Computed properties of Fe2MoO6 (Cm)

Fe2MoO6 was derived from Mn2MoO6 (Cm; itself made from MnO2 by substitution) by replacing Mn by Fe.

The DFT code relaxed the cell in PBE, with the DFT code's soft PAW datasets, plane waves to 420 eV, Gaussian smearing of 0.1 eV. That geometry also served for r2SCAN. A copy was also relaxed with the machine-learned potential MACE-MPA-0.

Computing times, on virtual CPUs of a shared Intel Xeon (Granite Rapids) server
Method | k-points | One run
PBE | 11×7×11 | 2 min on 12 CPUs
r2SCAN | 11×7×11 | 2.6 min on 8 CPUs
HSE06 | 6×4×6 | 6.9 min on 8 CPUs
MACE-MPA-0 | n/a | under 1 s on 1 CPU
One run is the wall time to compute the 9-atom cell from scratch, at fixed geometry with those k-points, plus any analysis of its bands, orbitals and charges, which differs between methods.

A machine-learned potential finds that this structure, once disturbed, distorts and gains at least 37 meV per atom. The density of states is a broadened average over interpolated bands, and can be 20% or more from the value at the Fermi level itself. PBE often misses the gap of magnetic compounds like this one. Bulk Fe2MoO6 was computed with parallel spins. At its relaxed geometry under PBE, the lower of two antiparallel starts ends about 100 meV per magnetic atom lower, so the moment, gap and stability given are not the ground state's.

Property | Method and value
Formation energy (eV/atom) | PBE gives −1.409
Spin moment per atom (μB) | PBE gives 0.68, r2SCAN gives 0.73
Volume per atom (Å³) | PBE gives 10.99, MACE-MPA-0 gives 12.24
Density of states at E_F (states/eV per atom) | PBE gives 0.72, r2SCAN gives 0.23

It has no band gap in PBE, and the states at the Fermi level are mainly Fe d.

At 0 K, MACE-MPA-0 finds it unstable, with imaginary vibration at the zone centre (down to 159i cm⁻¹).

Monoclinic, Cm (No. 8), with a = 14.637 Å, b = 2.897 Å, c = 4.679 Å, β = 94.4°
O 2a (0.4409, 0, 0.157), 2a (0.5601, 0, 0.799), 2a (0.9102, 0, 0.674), 2a (0.0976, 0, 0.300), 2a (0.7675, 0, 0.337), 2a (0.2126, 0, 0.760)
Fe 2a (0.9975, 0, 0.980), 2a (0.3565, 0, 0.452)
Mo 2a (0.6570, 0, 0.542)